Computed properties of LiCdB2 (P-3m1)

This crystal was built from LiB (P63/mmc) by making a 2 + 2 superlattice of Li and Cd (0001) planes.

Structure relaxed by PBEsol in the program VASP. Relaxed separately: the machine-learned potential PET-OMat-S.

Computing times, on virtual CPUs of a shared server
Method | k-points | One run
PBEsol (VASP) | 11×11×6 | 82 s on 1 CPU
PET-OMat-S | n/a | under 1 s on 1 CPU
One run is the wall time to compute the 8-atom cell from scratch, at fixed geometry with those k-points, plus any analysis of its bands, orbitals and charges, which differs between methods.

A machine-learned potential finds that this structure, once disturbed, distorts and gains at least 31 meV per atom. The density of states is a broadened average over interpolated bands, and can be 20% or more from the value at the Fermi level itself.

Formation energy (eV/atom): PBEsol gives 0.222, PET-OMat-S gives 0.202
Volume per atom (Å³): PBEsol gives 12.10, PET-OMat-S gives 12.62
Density of states within 0.4 eV of E_F (states/eV per atom): PBEsol gives 0.18

It has no band gap in PBEsol.

At 0 K, PET-OMat-S finds a vibration that is very soft or unstable. In PBEsol it is unstable against its elements.

Trigonal, P-3m1 (No. 164), with a = 4.153 Å, c = 6.481 Å
Cd 2d (1/3, 2/3, 0.171)
Li 2d (2/3, 1/3, 0.394)
B 2c (0, 0, 0.126), 2c (0, 0, 0.377)